Relaxed structures: AlSiP

In AlSiP, every Si atom was replaced by Ge or Pb. Each began in the structure of AlSiP, and the atoms and the lattice relaxed within its symmetry.

AlSiP (R3m), relaxed in SCAN+rVV10 (VASP):
{"group": "R3m", "cell": {"a": 3.841, "c": 28.596}, "sites": [["Al", "3a", 0, 0, 0.0001], ["Al", "3a", 0, 0, 0.5555], ["P", "3a", 0, 0, 0.6377], ["P", "3a", 0, 0, 0.8601], ["Si", "3a", 0, 0, 0.0868], ["Si", "3a", 0, 0, 0.7805]]}

AlGeP (R3m), relaxed in PBEsol (Quantum ESPRESSO):
{"group": "R3m", "cell": {"a": 3.907, "c": 28.958}, "sites": [["Al", "3a", 0, 0, 0.0017], ["Al", "3a", 0, 0, 0.4439], ["Ge", "3a", 0, 0, 0.2188], ["Ge", "3a", 0, 0, 0.9154], ["P", "3a", 0, 0, 0.1374], ["P", "3a", 0, 0, 0.3622]]}

AlGeP (R3m), relaxed in SCAN+rVV10 (VASP):
{"group": "R3m", "cell": {"a": 3.896, "c": 28.922}, "sites": [["Al", "3a", 0, 0, 0.5561], ["Al", "3a", 0, 0, 0.9984], ["Ge", "3a", 0, 0, 0.0846], ["Ge", "3a", 0, 0, 0.7812], ["P", "3a", 0, 0, 0.6377], ["P", "3a", 0, 0, 0.8627]]}

AlPbP (R3m), unstable to distortion according to a learned potential, relaxed in PBEsol (Quantum ESPRESSO):
{"group": "R3m", "cell": {"a": 3.781, "c": 36.771}, "sites": [["Al", "3a", 0, 0, 0.5649], ["Al", "3a", 0, 0, 0.9854], ["P", "3a", 0, 0, 0.6305], ["P", "3a", 0, 0, 0.8763], ["Pb", "3a", 0, 0, 0.0632], ["Pb", "3a", 0, 0, 0.8004]]}

AlPbP (R3m), unstable to distortion according to a learned potential, relaxed in SCAN+rVV10 (VASP):
{"group": "R3m", "cell": {"a": 3.786, "c": 36.706}, "sites": [["Al", "3a", 0, 0, 0.0148], ["Al", "3a", 0, 0, 0.4351], ["P", "3a", 0, 0, 0.1231], ["P", "3a", 0, 0, 0.3693], ["Pb", "3a", 0, 0, 0.1998], ["Pb", "3a", 0, 0, 0.9372]]}

AlGeP (R3m), held on the lattice of AlSiP, relaxed in r2SCAN (VASP):
{"group": "R3m", "cell": {"a": 3.853, "c": 28.654}, "sites": [["Al", "3a", 0, 0, 0.0015], ["Al", "3a", 0, 0, 0.4438], ["Ge", "3a", 0, 0, 0.2188], ["Ge", "3a", 0, 0, 0.9155], ["P", "3a", 0, 0, 0.1374], ["P", "3a", 0, 0, 0.3622]]}

AlGeP (R3m), held on the lattice of AlSiP, relaxed in PBEsol (Quantum ESPRESSO):
{"group": "R3m", "cell": {"a": 3.847, "c": 28.616}, "sites": [["Al", "3a", 0, 0, 0.0015], ["Al", "3a", 0, 0, 0.4438], ["Ge", "3a", 0, 0, 0.2188], ["Ge", "3a", 0, 0, 0.9156], ["P", "3a", 0, 0, 0.1374], ["P", "3a", 0, 0, 0.3622]]}

AlGeP (R3m), held on the lattice of AlSiP, relaxed in SCAN+rVV10 (VASP):
{"group": "R3m", "cell": {"a": 3.841, "c": 28.596}, "sites": [["Al", "3a", 0, 0, 0.5561], ["Al", "3a", 0, 0, 0.9986], ["Ge", "3a", 0, 0, 0.0845], ["Ge", "3a", 0, 0, 0.7812], ["P", "3a", 0, 0, 0.6377], ["P", "3a", 0, 0, 0.8626]]}
